Relaxed structures: TaN

A uniaxial stress strained TaN along [1-100]. Positive strain is tensile. The atoms and the rest of the lattice relaxed, so that the only stress is the imposed one.

TaN (P-6m2), +0.75% uniaxial strain along [1-100], relaxed in PBEsol (our DFT code):
{"group": "Amm2", "cell": {"a": 2.868, "b": 2.918, "c": 5.102}, "sites": [["N", "2a", 0, 0, 0.3332], ["Ta", "2b", 0.5, 0, 0.0001]]}

TaN (P-6m2), +0.75% uniaxial strain along [1-100], relaxed in PBE (SIESTA):
{"group": "Amm2", "cell": {"a": 2.896, "b": 2.944, "c": 5.148}, "sites": [["N", "2a", 0, 0, 0.3332], ["Ta", "2b", 0.5, 0, 0.0001]]}

TaN (P-6m2), +1.5% uniaxial strain along [1-100], relaxed in PBEsol (our DFT code):
{"group": "Amm2", "cell": {"a": 2.865, "b": 2.912, "c": 5.14}, "sites": [["N", "2a", 0, 0, 0.3331], ["Ta", "2b", 0.5, 0, 0.0003]]}

TaN (P-6m2), +1.5% uniaxial strain along [1-100], relaxed in PBE (SIESTA):
{"group": "Amm2", "cell": {"a": 2.893, "b": 2.938, "c": 5.187}, "sites": [["N", "2a", 0, 0, 0.3331], ["Ta", "2b", 0.5, 0, 0.0002]]}

TaN (P-6m2), +2.25% uniaxial strain along [1-100], relaxed in PBEsol (our DFT code):
{"group": "Amm2", "cell": {"a": 2.862, "b": 2.907, "c": 5.178}, "sites": [["N", "2a", 0, 0, 0.333], ["Ta", "2b", 0.5, 0, 0.0003]]}

TaN (P-6m2), +2.25% uniaxial strain along [1-100], relaxed in r2SCAN (our DFT code):
{"group": "Amm2", "cell": {"a": 2.876, "b": 2.919, "c": 5.2}, "sites": [["N", "2a", 0, 0, 0.3331], ["Ta", "2b", 0.5, 0, 0.0002]]}

TaN (P-6m2), +2.25% uniaxial strain along [1-100], relaxed in PBE (SIESTA):
{"group": "Amm2", "cell": {"a": 2.891, "b": 2.933, "c": 5.225}, "sites": [["N", "2a", 0, 0, 0.333], ["Ta", "2b", 0.5, 0, 0.0003]]}

TaN (P-6m2), +2.25% uniaxial strain along [1-100], other dimensions held, relaxed in PBEsol (our DFT code):
{"group": "Amm2", "cell": {"a": 2.871, "b": 2.924, "c": 5.178}, "sites": [["N", "2a", 0, 0, 0.3331], ["Ta", "2b", 0.5, 0, 0.0002]]}

TaN (P-6m2), +2.25% uniaxial strain along [1-100], other dimensions held, relaxed in PBE (SIESTA):
{"group": "Amm2", "cell": {"a": 2.899, "b": 2.95, "c": 5.225}, "sites": [["N", "2a", 0, 0, 0.3331], ["Ta", "2b", 0.5, 0, 0.0002]]}
